Relaxed structures: Ge3Si4

In Ge3Si4, every Si atom was replaced by C or Sn. Each began in the structure of Ge3Si4, and the atoms and the lattice relaxed within its symmetry.

Ge3Si4 (R3m), relaxed in r2SCAN (our DFT code):
{"group": "R3m", "cell": {"a": 3.914, "c": 67.051}, "sites": [["Ge", "3a", 0, 0, 0.0717], ["Ge", "3a", 0, 0, 0.3574], ["Ge", "3a", 0, 0, 0.6414], ["Ge", "3a", 0, 0, 0.6779], ["Ge", "3a", 0, 0, 0.7861], ["Ge", "3a", 0, 0, 0.8227], ["Si", "3a", 0, 0, 0.1075], ["Si", "3a", 0, 0, 0.2144], ["Si", "3a", 0, 0, 0.2496], ["Si", "3a", 0, 0, 0.3931], ["Si", "3a", 0, 0, 0.5013], ["Si", "3a", 0, 0, 0.5364], ["Si", "3a", 0, 0, 0.9277], ["Si", "3a", 0, 0, 0.9628]]}

Ge3Si4 (R3m), relaxed in PBEsol (our DFT code):
{"group": "R3m", "cell": {"a": 3.91, "c": 66.957}, "sites": [["Ge", "3a", 0, 0, 0.0717], ["Ge", "3a", 0, 0, 0.3574], ["Ge", "3a", 0, 0, 0.6413], ["Ge", "3a", 0, 0, 0.6778], ["Ge", "3a", 0, 0, 0.7861], ["Ge", "3a", 0, 0, 0.8228], ["Si", "3a", 0, 0, 0.1076], ["Si", "3a", 0, 0, 0.2144], ["Si", "3a", 0, 0, 0.2496], ["Si", "3a", 0, 0, 0.3931], ["Si", "3a", 0, 0, 0.5014], ["Si", "3a", 0, 0, 0.5365], ["Si", "3a", 0, 0, 0.9276], ["Si", "3a", 0, 0, 0.9627]]}

Ge3Si4 (R3m), relaxed in LDA (CP2K):
{"group": "R3m", "cell": {"a": 3.869, "c": 66.261}, "sites": [["Ge", "3a", 0, 0, 0.1774], ["Ge", "3a", 0, 0, 0.2139], ["Ge", "3a", 0, 0, 0.322], ["Ge", "3a", 0, 0, 0.3585], ["Ge", "3a", 0, 0, 0.6427], ["Ge", "3a", 0, 0, 0.9283], ["Si", "3a", 0, 0, 0.0371], ["Si", "3a", 0, 0, 0.0723], ["Si", "3a", 0, 0, 0.4636], ["Si", "3a", 0, 0, 0.4988], ["Si", "3a", 0, 0, 0.607], ["Si", "3a", 0, 0, 0.7503], ["Si", "3a", 0, 0, 0.7856], ["Si", "3a", 0, 0, 0.8925]]}

Ge3C4 (R3m), relaxed in r2SCAN (our DFT code):
{"group": "R3m", "cell": {"a": 3.019, "c": 63.338}, "sites": [["C", "3a", 0, 0, 0.1185], ["C", "3a", 0, 0, 0.2139], ["C", "3a", 0, 0, 0.2372], ["C", "3a", 0, 0, 0.4092], ["C", "3a", 0, 0, 0.5147], ["C", "3a", 0, 0, 0.5384], ["C", "3a", 0, 0, 0.9128], ["C", "3a", 0, 0, 0.9362], ["Ge", "3a", 0, 0, 0.0872], ["Ge", "3a", 0, 0, 0.3778], ["Ge", "3a", 0, 0, 0.6162], ["Ge", "3a", 0, 0, 0.6558], ["Ge", "3a", 0, 0, 0.7966], ["Ge", "3a", 0, 0, 0.8356]]}

Ge3C4 (R3m), relaxed in PBEsol (our DFT code):
{"group": "R3m", "cell": {"a": 3.002, "c": 61.987}, "sites": [["C", "3a", 0, 0, 0.1169], ["C", "3a", 0, 0, 0.2145], ["C", "3a", 0, 0, 0.2384], ["C", "3a", 0, 0, 0.4065], ["C", "3a", 0, 0, 0.5149], ["C", "3a", 0, 0, 0.539], ["C", "3a", 0, 0, 0.914], ["C", "3a", 0, 0, 0.9378], ["Ge", "3a", 0, 0, 0.085], ["Ge", "3a", 0, 0, 0.3743], ["Ge", "3a", 0, 0, 0.6187], ["Ge", "3a", 0, 0, 0.6594], ["Ge", "3a", 0, 0, 0.7955], ["Ge", "3a", 0, 0, 0.8352]]}

Ge3Sn4 (R3m), relaxed in r2SCAN (our DFT code):
{"group": "R3m", "cell": {"a": 4.383, "c": 75.285}, "sites": [["Ge", "3a", 0, 0, 0.0706], ["Ge", "3a", 0, 0, 0.3571], ["Ge", "3a", 0, 0, 0.6481], ["Ge", "3a", 0, 0, 0.681], ["Ge", "3a", 0, 0, 0.7839], ["Ge", "3a", 0, 0, 0.8167], ["Sn", "3a", 0, 0, 0.1059], ["Sn", "3a", 0, 0, 0.2137], ["Sn", "3a", 0, 0, 0.2511], ["Sn", "3a", 0, 0, 0.3925], ["Sn", "3a", 0, 0, 0.4947], ["Sn", "3a", 0, 0, 0.5324], ["Sn", "3a", 0, 0, 0.9324], ["Sn", "3a", 0, 0, 0.9701]]}

Ge3Sn4 (R3m), relaxed in PBEsol (our DFT code):
{"group": "R3m", "cell": {"a": 4.366, "c": 75.265}, "sites": [["Ge", "3a", 0, 0, 0.0705], ["Ge", "3a", 0, 0, 0.3571], ["Ge", "3a", 0, 0, 0.6483], ["Ge", "3a", 0, 0, 0.6811], ["Ge", "3a", 0, 0, 0.7838], ["Ge", "3a", 0, 0, 0.8166], ["Sn", "3a", 0, 0, 0.1058], ["Sn", "3a", 0, 0, 0.2138], ["Sn", "3a", 0, 0, 0.251], ["Sn", "3a", 0, 0, 0.3924], ["Sn", "3a", 0, 0, 0.4946], ["Sn", "3a", 0, 0, 0.5322], ["Sn", "3a", 0, 0, 0.9326], ["Sn", "3a", 0, 0, 0.9702]]}

Ge3Sn4 (R3m), relaxed in LDA (CP2K):
{"group": "R3m", "cell": {"a": 4.3, "c": 73.743}, "sites": [["Ge", "3a", 0, 0, 0.183], ["Ge", "3a", 0, 0, 0.216], ["Ge", "3a", 0, 0, 0.3192], ["Ge", "3a", 0, 0, 0.3522], ["Ge", "3a", 0, 0, 0.643], ["Ge", "3a", 0, 0, 0.9294], ["Sn", "3a", 0, 0, 0.0303], ["Sn", "3a", 0, 0, 0.0679], ["Sn", "3a", 0, 0, 0.4673], ["Sn", "3a", 0, 0, 0.5049], ["Sn", "3a", 0, 0, 0.6076], ["Sn", "3a", 0, 0, 0.7489], ["Sn", "3a", 0, 0, 0.7863], ["Sn", "3a", 0, 0, 0.894]]}
